K3Co2F9 (P63/mmc)

The starting structure is that of Cs3Fe2F9 (P-62c), with Fe replaced by Co, and Cs replaced by K.

VASP relaxed the atoms and the lattice in PBE+U, with PBE PAW potentials (F, K_sv, Co), a 520 eV cutoff, Gaussian smearing of 0.05 eV, U = 3.32 eV on Co d and 5×5×2 k-points along the computed cell's own vectors. r2SCAN was run once at that geometry, with no U, from the same starting spins. The spins are collinear and spin–orbit coupling is left out, so no moment has an orbital part. An atom's moment is the part within a sphere round it, so the atoms' moments needn't add up to the cell's. In a test, such moments on V to Ni lay typically 0.2 to 0.4 μB from measured ordered moments. In a test, a search of spin orders like the one below ended with antiparallel spins for three in four known antiferromagnets, and with parallel ones for seven in eight ferromagnets.

Computing times, on virtual CPUs of a shared Intel Xeon server
Method | k-points | Work | Runs | Total CPU time
PBE+U (VASP) | 5×5×2 | 1 cell of 28 atoms, relaxed | 12 | 10 h
r2SCAN (VASP) | 5×5×2 | 1 cell of 28 atoms, fixed geometry | 1 | 3 h
A total includes any relaxation, mostly from another method's geometry, and further runs for band edges, spin states, other properties or references, whose cells and meshes can differ.

The PBE+U formation energy is against the pure elements, each relaxed by the same method but with no U on Co. It includes the fitted corrections of Wang et al. (2021) that the Materials Project uses: −0.462 eV for each F and −1.638 eV for each Co. In a test on known compounds, such values lay typically 0.05 eV per atom from measured enthalpies, and over 0.18 in one case of ten. It doesn't show whether the crystal is stable against other compounds.

The crystal is hexagonal, P63/mmc (No. 194), with a = 5.916 Å, c = 14.207 Å. These and the sites are of the conventional cell, and the computed one has 28 atoms.

Element | Site | Position | Spin moment in PBE+U (μB) | Spin moment in r2SCAN (μB)
F | 6h | 0.2931, 0.1465, 1/4 | 0.13 | 0.14
F | 12k | 0.1609, 0.3217, 0.0923 | 0.16 | 0.18
K | 2c | 1/3, 2/3, 1/4 | 0.00 | 0.00
K | 4f | 2/3, 1/3, 0.0643 | 0.00 | 0.00
Co | 4e | 0, 0, 0.1519 | 3.23 | 3.19

Property | Method and value
Net spin moment of the 28-atom cell | PBE+U gives 16.00 μB, r2SCAN gives 16.00 μB
Formation energy | PBE+U gives −2.629 eV/atom
Volume | PBE+U gives 15.38 Å³ per atom

In PBE+U the state given has parallel spins, and a gap at the computed k-points. Its spins started with sizes of 4 μB on Co. The crystal was first relaxed from a start with parallel spins, and two other patterns of signs were then tried at that geometry. The first state is the one given. The nearest other had antiparallel spins that cancel, and lay within 1 meV per atom of Co of it, above or below. So small a difference leaves the true order open. The same was done from low starting moments on Co, which ended 60 meV per atom higher, with no moment on Co. The relaxation kept the symmetry of the atoms and their starting spins. Any distortions of under 0.02 Å were then averaged out. The crystal started in the space group P-62c and ended in P63/mmc.